Relaxed structures: CaMg6Zn6

One point defect at a time was put into CaMg6Zn6: Mg vacancy (12-fold site); Ca-on-Zn antisite. The perfect cell has 39 atoms. Its lattice was held, and the atoms relaxed.

CaMg6Zn6 (P6/mmm), relaxed in r2SCAN+D3(BJ):
{"group": "P6/mmm", "cell": {"a": 5.357, "c": 9.478}, "sites": [["Ca", "1a", 0, 0, 0], ["Mg", "2c", "1/3", "2/3", 0], ["Mg", "2d", "1/3", "2/3", 0.5], ["Mg", "2e", 0, 0, 0.3467], ["Zn", "6i", 0, 0.5, 0.2404]]}

A neutral Mg vacancy (12-fold site) in CaMg6Zn6 (P6/mmm), 39-atom cell, relaxed in r2SCAN:
{"group": "P-62m", "cell": {"a": 9.364, "c": 9.561}, "sites": [["Ca", "3f", 0, 0.7018, 0], ["Mg", "1b", 0, 0, 0.5], ["Mg", "2c", "1/3", "2/3", 0], ["Mg", "2d", "1/3", "2/3", 0.5], ["Mg", "3f", 0, 0.3554, 0], ["Mg", "3g", 0, 0.3318, 0.5], ["Mg", "6i", 0, 0.6678, 0.3457], ["Zn", "6i", 0, 0.1633, 0.2312], ["Zn", "12l", 0.1671, 0.499, 0.2424]]}

A neutral Mg vacancy (12-fold site) in CaMg6Zn6 (P6/mmm), 39-atom cell, relaxed in PBEsol:
{"group": "P-62m", "cell": {"a": 9.323, "c": 9.53}, "sites": [["Ca", "3f", 0, 0.7033, 0], ["Mg", "1b", 0, 0, 0.5], ["Mg", "2c", "1/3", "2/3", 0], ["Mg", "2d", "1/3", "2/3", 0.5], ["Mg", "3f", 0, 0.3565, 0], ["Mg", "3g", 0, 0.3311, 0.5], ["Mg", "6i", 0, 0.6682, 0.3451], ["Zn", "6i", 0, 0.1632, 0.23], ["Zn", "12l", 0.167, 0.499, 0.2432]]}

A neutral Mg vacancy (12-fold site) in CaMg6Zn6 (P6/mmm), 39-atom cell, relaxed in r2SCAN+D3(BJ):
{"group": "P-62m", "cell": {"a": 9.279, "c": 9.478}, "sites": [["Ca", "3f", 0, 0.7006, 0], ["Mg", "1b", 0, 0, 0.5], ["Mg", "2c", "1/3", "2/3", 0], ["Mg", "2d", "1/3", "2/3", 0.5], ["Mg", "3f", 0, 0.3546, 0], ["Mg", "3g", 0, 0.3316, 0.5], ["Mg", "6i", 0, 0.6678, 0.3459], ["Zn", "6i", 0, 0.1633, 0.2311], ["Zn", "12l", 0.167, 0.499, 0.2424]]}

A neutral Ca-on-Zn antisite in CaMg6Zn6 (P6/mmm), 39-atom cell, relaxed in r2SCAN:
{"group": "Cmm2", "cell": {"a": 9.364, "b": 16.219, "c": 9.561}, "sites": [["Ca", "2a", 0, 0, 0.7437], ["Ca", "2b", 0, 0.5, 0.992], ["Ca", "4e", 0, 0.1673, 0.0072], ["Mg", "2b", 0, 0.5, 0.3382], ["Mg", "2b", 0, 0.5, 0.6445], ["Mg", "4d", 0.1724, 0, 0.0105], ["Mg", "4d", 0.1846, 0, 0.4834], ["Mg", "4e", 0, 0.1631, 0.35], ["Mg", "4e", 0, 0.1812, 0.6506], ["Mg", "8f", 0.1664, 0.333, 0.0026], ["Mg", "8f", 0.1671, 0.333, 0.5008], ["Zn", "2a", 0, 0, 0.2423], ["Zn", "4c", 0.25, 0.25, 0.2434], ["Zn", "4c", 0.25, 0.25, 0.7649], ["Zn", "4e", 0, 0.3304, 0.2409], ["Zn", "4e", 0, 0.3372, 0.763], ["Zn", "8f", 0.2371, 0.4148, 0.7591], ["Zn", "8f", 0.2463, 0.4144, 0.2404]]}

A neutral Ca-on-Zn antisite in CaMg6Zn6 (P6/mmm), 39-atom cell, relaxed in PBEsol:
{"group": "Cmm2", "cell": {"a": 9.323, "b": 16.148, "c": 9.53}, "sites": [["Ca", "2a", 0, 0, 0.2538], ["Ca", "2b", 0, 0.5, 0.009], ["Ca", "4e", 0, 0.1673, 0.9928], ["Mg", "2b", 0, 0.5, 0.3559], ["Mg", "2b", 0, 0.5, 0.6625], ["Mg", "4d", 0.1725, 0, 0.9895], ["Mg", "4d", 0.1832, 0, 0.5149], ["Mg", "4e", 0, 0.1635, 0.6507], ["Mg", "4e", 0, 0.1799, 0.349], ["Mg", "8f", 0.1664, 0.333, 0.9976], ["Mg", "8f", 0.1667, 0.3327, 0.4995], ["Zn", "2a", 0, 0, 0.7569], ["Zn", "4c", 0.25, 0.25, 0.2359], ["Zn", "4c", 0.25, 0.25, 0.7563], ["Zn", "4e", 0, 0.3306, 0.7588], ["Zn", "4e", 0, 0.3368, 0.2379], ["Zn", "8f", 0.2373, 0.415, 0.2417], ["Zn", "8f", 0.2466, 0.4145, 0.7588]]}

A neutral Ca-on-Zn antisite in CaMg6Zn6 (P6/mmm), 39-atom cell, relaxed in r2SCAN+D3(BJ):
{"group": "Cmm2", "cell": {"a": 9.279, "b": 16.071, "c": 9.478}, "sites": [["Ca", "2a", 0, 0, 0.0074], ["Ca", "2b", 0, 0.5, 0.2557], ["Ca", "4e", 0, 0.3326, 0.9933], ["Mg", "2a", 0, 0, 0.3553], ["Mg", "2a", 0, 0, 0.6611], ["Mg", "4d", 0.1724, 0.5, 0.9899], ["Mg", "4d", 0.1838, 0.5, 0.5157], ["Mg", "4e", 0, 0.3196, 0.3501], ["Mg", "4e", 0, 0.3368, 0.6503], ["Mg", "8f", 0.1665, 0.167, 0.9974], ["Mg", "8f", 0.1671, 0.167, 0.4992], ["Zn", "2b", 0, 0.5, 0.7579], ["Zn", "4c", 0.25, 0.25, 0.2354], ["Zn", "4c", 0.25, 0.25, 0.7564], ["Zn", "4e", 0, 0.1635, 0.2371], ["Zn", "4e", 0, 0.1693, 0.7589], ["Zn", "8f", 0.2373, 0.0852, 0.241], ["Zn", "8f", 0.2464, 0.0854, 0.7594]]}
